Relaxed structures: Sb2STe2

In a sheet of Sb2STe2, every Sb atom was replaced by As, In or Bi. Each began in the structure of Sb2STe2, and the atoms and the in-plane lattice relaxed within its symmetry.

A sheet of Sb2STe2, relaxed in PBE (VASP):
5
Lattice="4.1851 0 0 -2.0926 3.6244 0 0 0 20.1439" pbc="T T F"
Te 2.093 1.208 6.482
Sb 0 2.416 8.26
Te 0 0 10.322
Sb 2.093 1.208 12.392
S 0 2.416 13.636

A sheet of As2STe2, unstable to distortion according to a learned potential, relaxed in PBE (VASP):
5
Lattice="3.9364 0 0 -1.9682 3.409 0 0 0 19.7246" pbc="T T F"
Te 1.968 1.136 6.499
As 0 2.273 8.173
Te 0 0 10.107
As 1.968 1.136 12.037
S 0 2.273 13.215

A sheet of In2STe2, unstable to distortion according to a learned potential, relaxed in PBE (VASP):
5
Lattice="4.1064 0 0 -2.0532 3.5563 0 0 0 20.2559" pbc="T T F"
Te 2.053 1.185 6.698
In 0 2.371 8.345
Te 0 0 10.343
In 2.053 1.185 12.459
S 0 2.371 13.571

A sheet of Bi2STe2, relaxed in PBE (VASP):
5
Lattice="4.3068 0 0 -2.1534 3.7298 0 0 0 20.8114" pbc="T T F"
Te 2.153 1.243 6.765
Bi 0 2.487 8.553
Te 0 0 10.673
Bi 2.153 1.243 12.806
S 0 2.487 14.067

A sheet of As2STe2, held on the lattice of Sb2STe2, relaxed in PBE (VASP):
5
Lattice="4.1835 0 0 -2.0917 3.623 0 0 0 20.1439" pbc="T T F"
Te 2.092 1.208 6.9
As 0 2.415 8.479
Te 0 0 10.317
As 2.092 1.208 12.17
S 0 2.415 13.227
